Relaxed structures: TiVSi

A uniaxial stress strained TiVSi along [100]. Positive strain is tensile. Indices refer to the conventional cell of the ordered crystal (P4/nmm). The atoms and the rest of the lattice relaxed, so that the only stress is the imposed one.

TiVSi (P4/nmm), relaxed in AM05 (VASP):
{"group": "P4/nmm", "origin": 2, "cell": {"a": 3.495, "c": 6.904}, "sites": [["Si", "2c", 0.25, 0.25, 0.263], ["Ti", "2c", 0.25, 0.25, 0.638], ["V", "2a", 0.25, 0.75, 0]]}

TiVSi (P4/nmm), relaxed in N12 (VASP):
{"group": "P4/nmm", "origin": 2, "cell": {"a": 3.493, "c": 6.929}, "sites": [["Si", "2c", 0.25, 0.25, 0.2628], ["Ti", "2c", 0.25, 0.25, 0.6354], ["V", "2a", 0.25, 0.75, 0]]}

TiVSi (P4/nmm), relaxed in HSEsol (our DFT code):
{"group": "P4/nmm", "origin": 2, "cell": {"a": 3.479, "c": 6.879}, "sites": [["Si", "2c", 0.25, 0.25, 0.2612], ["Ti", "2c", 0.25, 0.25, 0.6364], ["V", "2a", 0.25, 0.75, 0]]}

TiVSi (P4/nmm), -2% uniaxial strain along [100], relaxed in r2SCAN (our DFT code):
{"group": "Pmmn", "origin": 2, "cell": {"a": 3.453, "b": 3.603, "c": 6.935}, "sites": [["Si", "2b", 0.25, 0.75, 0.7383], ["Ti", "2b", 0.25, 0.75, 0.3618], ["V", "2a", 0.25, 0.25, 0.9972]]}

TiVSi (P4/nmm), -2% uniaxial strain along [100], relaxed in PBEsol (our DFT code):
{"group": "Pmmn", "origin": 2, "cell": {"a": 3.428, "b": 3.576, "c": 6.901}, "sites": [["Si", "2b", 0.25, 0.75, 0.7373], ["Ti", "2b", 0.25, 0.75, 0.3617], ["V", "2a", 0.25, 0.25, 0.9972]]}

TiVSi (P4/nmm), -2% uniaxial strain along [100], relaxed in AM05 (VASP):
{"group": "Pmmn", "origin": 2, "cell": {"a": 3.425, "b": 3.575, "c": 6.899}, "sites": [["Si", "2b", 0.25, 0.75, 0.7373], ["Ti", "2b", 0.25, 0.75, 0.3617], ["V", "2a", 0.25, 0.25, 0.9972]]}

TiVSi (P4/nmm), -2% uniaxial strain along [100], relaxed in N12 (VASP):
{"group": "Pmmn", "origin": 2, "cell": {"a": 3.423, "b": 3.564, "c": 6.929}, "sites": [["Si", "2b", 0.25, 0.75, 0.7374], ["Ti", "2b", 0.25, 0.75, 0.3646], ["V", "2a", 0.25, 0.25, 0.9975]]}

TiVSi (P4/nmm), -2% uniaxial strain along [100], relaxed in HSE06 (our DFT code):
{"group": "Pmmn", "origin": 2, "cell": {"a": 3.437, "b": 3.588, "c": 6.911}, "sites": [["Si", "2b", 0.25, 0.75, 0.7394], ["Ti", "2b", 0.25, 0.75, 0.3631], ["V", "2a", 0.25, 0.25, 0.997]]}

TiVSi (P4/nmm), -2% uniaxial strain along [100], relaxed in HSEsol (our DFT code):
{"group": "Pmmn", "origin": 2, "cell": {"a": 3.409, "b": 3.562, "c": 6.871}, "sites": [["Si", "2b", 0.25, 0.75, 0.7391], ["Ti", "2b", 0.25, 0.75, 0.3632], ["V", "2a", 0.25, 0.25, 0.9969]]}

TiVSi (P4/nmm), -1% uniaxial strain along [100], relaxed in r2SCAN (our DFT code):
{"group": "Pmmn", "origin": 2, "cell": {"a": 3.489, "b": 3.564, "c": 6.938}, "sites": [["Si", "2b", 0.25, 0.75, 0.7382], ["Ti", "2b", 0.25, 0.75, 0.362], ["V", "2a", 0.25, 0.25, 0.9986]]}

TiVSi (P4/nmm), -1% uniaxial strain along [100], relaxed in PBEsol (our DFT code):
{"group": "Pmmn", "origin": 2, "cell": {"a": 3.463, "b": 3.537, "c": 6.903}, "sites": [["Si", "2b", 0.25, 0.75, 0.7371], ["Ti", "2b", 0.25, 0.75, 0.3619], ["V", "2a", 0.25, 0.25, 0.9987]]}

TiVSi (P4/nmm), -1% uniaxial strain along [100], relaxed in AM05 (VASP):
{"group": "Pmmn", "origin": 2, "cell": {"a": 3.46, "b": 3.534, "c": 6.902}, "sites": [["Si", "2b", 0.25, 0.75, 0.7371], ["Ti", "2b", 0.25, 0.75, 0.3619], ["V", "2a", 0.25, 0.25, 0.9987]]}

TiVSi (P4/nmm), -1% uniaxial strain along [100], relaxed in N12 (VASP):
{"group": "Pmmn", "origin": 2, "cell": {"a": 3.458, "b": 3.529, "c": 6.929}, "sites": [["Si", "2b", 0.25, 0.75, 0.7372], ["Ti", "2b", 0.25, 0.75, 0.3646], ["V", "2a", 0.25, 0.25, 0.9988]]}

TiVSi (P4/nmm), -1% uniaxial strain along [100], relaxed in HSE06 (our DFT code):
{"group": "Pmmn", "origin": 2, "cell": {"a": 3.472, "b": 3.552, "c": 6.912}, "sites": [["Si", "2b", 0.25, 0.75, 0.7393], ["Ti", "2b", 0.25, 0.75, 0.3632], ["V", "2a", 0.25, 0.25, 0.9984]]}

TiVSi (P4/nmm), -1% uniaxial strain along [100], relaxed in HSEsol (our DFT code):
{"group": "Pmmn", "origin": 2, "cell": {"a": 3.444, "b": 3.524, "c": 6.874}, "sites": [["Si", "2b", 0.25, 0.75, 0.7389], ["Ti", "2b", 0.25, 0.75, 0.3633], ["V", "2a", 0.25, 0.25, 0.9984]]}

TiVSi (P4/nmm), +1% uniaxial strain along [100], relaxed in r2SCAN (our DFT code):
{"group": "Pmmn", "origin": 2, "cell": {"a": 3.485, "b": 3.559, "c": 6.942}, "sites": [["Si", "2b", 0.25, 0.75, 0.7381], ["Ti", "2b", 0.25, 0.75, 0.3622], ["V", "2a", 0.25, 0.25, 0.9987]]}

TiVSi (P4/nmm), +1% uniaxial strain along [100], relaxed in PBEsol (our DFT code):
{"group": "Pmmn", "origin": 2, "cell": {"a": 3.461, "b": 3.533, "c": 6.906}, "sites": [["Si", "2b", 0.25, 0.75, 0.7371], ["Ti", "2b", 0.25, 0.75, 0.3621], ["V", "2a", 0.25, 0.25, 0.9987]]}

TiVSi (P4/nmm), +1% uniaxial strain along [100], relaxed in AM05 (VASP):
{"group": "Pmmn", "origin": 2, "cell": {"a": 3.457, "b": 3.53, "c": 6.906}, "sites": [["Si", "2b", 0.25, 0.75, 0.737], ["Ti", "2b", 0.25, 0.75, 0.362], ["V", "2a", 0.25, 0.25, 0.9987]]}

TiVSi (P4/nmm), +1% uniaxial strain along [100], relaxed in N12 (VASP):
{"group": "Pmmn", "origin": 2, "cell": {"a": 3.459, "b": 3.528, "c": 6.929}, "sites": [["Si", "2b", 0.25, 0.75, 0.7372], ["Ti", "2b", 0.25, 0.75, 0.3646], ["V", "2a", 0.25, 0.25, 0.9988]]}

TiVSi (P4/nmm), +1% uniaxial strain along [100], relaxed in HSE06 (our DFT code):
{"group": "Pmmn", "origin": 2, "cell": {"a": 3.462, "b": 3.542, "c": 6.922}, "sites": [["Si", "2b", 0.25, 0.75, 0.7392], ["Ti", "2b", 0.25, 0.75, 0.3636], ["V", "2a", 0.25, 0.25, 0.9984]]}

TiVSi (P4/nmm), +1% uniaxial strain along [100], relaxed in HSEsol (our DFT code):
{"group": "Pmmn", "origin": 2, "cell": {"a": 3.432, "b": 3.513, "c": 6.885}, "sites": [["Si", "2b", 0.25, 0.75, 0.7388], ["Ti", "2b", 0.25, 0.75, 0.3638], ["V", "2a", 0.25, 0.25, 0.9984]]}

TiVSi (P4/nmm), +2% uniaxial strain along [100], relaxed in r2SCAN (our DFT code):
{"group": "Pmmn", "origin": 2, "cell": {"a": 3.45, "b": 3.594, "c": 6.941}, "sites": [["Si", "2b", 0.25, 0.75, 0.7383], ["Ti", "2b", 0.25, 0.75, 0.3621], ["V", "2a", 0.25, 0.25, 0.9974]]}

TiVSi (P4/nmm), +2% uniaxial strain along [100], relaxed in PBEsol (our DFT code):
{"group": "Pmmn", "origin": 2, "cell": {"a": 3.424, "b": 3.568, "c": 6.907}, "sites": [["Si", "2b", 0.25, 0.75, 0.7373], ["Ti", "2b", 0.25, 0.75, 0.362], ["V", "2a", 0.25, 0.25, 0.9973]]}

TiVSi (P4/nmm), +2% uniaxial strain along [100], relaxed in AM05 (VASP):
{"group": "Pmmn", "origin": 2, "cell": {"a": 3.419, "b": 3.565, "c": 6.907}, "sites": [["Si", "2b", 0.25, 0.75, 0.7372], ["Ti", "2b", 0.25, 0.75, 0.3621], ["V", "2a", 0.25, 0.25, 0.9973]]}

TiVSi (P4/nmm), +2% uniaxial strain along [100], relaxed in N12 (VASP):
{"group": "Pmmn", "origin": 2, "cell": {"a": 3.426, "b": 3.563, "c": 6.929}, "sites": [["Si", "2b", 0.25, 0.75, 0.7374], ["Ti", "2b", 0.25, 0.75, 0.3645], ["V", "2a", 0.25, 0.25, 0.9976]]}

TiVSi (P4/nmm), +2% uniaxial strain along [100], relaxed in HSE06 (our DFT code):
{"group": "Pmmn", "origin": 2, "cell": {"a": 3.426, "b": 3.577, "c": 6.921}, "sites": [["Si", "2b", 0.25, 0.75, 0.7393], ["Ti", "2b", 0.25, 0.75, 0.3636], ["V", "2a", 0.25, 0.25, 0.997]]}

TiVSi (P4/nmm), +2% uniaxial strain along [100], relaxed in HSEsol (our DFT code):
{"group": "Pmmn", "origin": 2, "cell": {"a": 3.398, "b": 3.548, "c": 6.882}, "sites": [["Si", "2b", 0.25, 0.75, 0.739], ["Ti", "2b", 0.25, 0.75, 0.3637], ["V", "2a", 0.25, 0.25, 0.997]]}

TiVSi (P4/nmm), +2% uniaxial strain along [100], relaxed in LDA (CP2K):
{"group": "Pmmn", "origin": 2, "cell": {"a": 3.393, "b": 3.533, "c": 6.858}, "sites": [["Si", "2b", 0.25, 0.75, 0.7362], ["Ti", "2b", 0.25, 0.75, 0.3623], ["V", "2a", 0.25, 0.25, 0.9974]]}

TiVSi (P4/nmm), +2% uniaxial strain along [100], other dimensions held, relaxed in r2SCAN (our DFT code):
{"group": "Pmmn", "origin": 2, "cell": {"a": 3.524, "b": 3.594, "c": 6.941}, "sites": [["Si", "2b", 0.25, 0.75, 0.7386], ["Ti", "2b", 0.25, 0.75, 0.3609], ["V", "2a", 0.25, 0.25, 0.9986]]}

TiVSi (P4/nmm), +2% uniaxial strain along [100], other dimensions held, relaxed in PBEsol (our DFT code):
{"group": "Pmmn", "origin": 2, "cell": {"a": 3.498, "b": 3.568, "c": 6.905}, "sites": [["Si", "2b", 0.25, 0.75, 0.7375], ["Ti", "2b", 0.25, 0.75, 0.3608], ["V", "2a", 0.25, 0.25, 0.9987]]}

TiVSi (P4/nmm), +2% uniaxial strain along [100], other dimensions held, relaxed in AM05 (VASP):
{"group": "Pmmn", "origin": 2, "cell": {"a": 3.495, "b": 3.565, "c": 6.904}, "sites": [["Si", "2b", 0.25, 0.75, 0.7375], ["Ti", "2b", 0.25, 0.75, 0.3608], ["V", "2a", 0.25, 0.25, 0.9987]]}

TiVSi (P4/nmm), +2% uniaxial strain along [100], other dimensions held, relaxed in N12 (VASP):
{"group": "Pmmn", "origin": 2, "cell": {"a": 3.493, "b": 3.563, "c": 6.93}, "sites": [["Si", "2b", 0.25, 0.75, 0.7379], ["Ti", "2b", 0.25, 0.75, 0.3637], ["V", "2a", 0.25, 0.25, 0.9988]]}

TiVSi (P4/nmm), +2% uniaxial strain along [100], other dimensions held, relaxed in HSE06 (our DFT code):
{"group": "Pmmn", "origin": 2, "cell": {"a": 3.507, "b": 3.577, "c": 6.917}, "sites": [["Si", "2b", 0.25, 0.75, 0.7398], ["Ti", "2b", 0.25, 0.75, 0.3623], ["V", "2a", 0.25, 0.25, 0.9986]]}

TiVSi (P4/nmm), +2% uniaxial strain along [100], other dimensions held, relaxed in HSEsol (our DFT code):
{"group": "Pmmn", "origin": 2, "cell": {"a": 3.479, "b": 3.548, "c": 6.879}, "sites": [["Si", "2b", 0.25, 0.75, 0.7394], ["Ti", "2b", 0.25, 0.75, 0.3624], ["V", "2a", 0.25, 0.25, 0.9986]]}
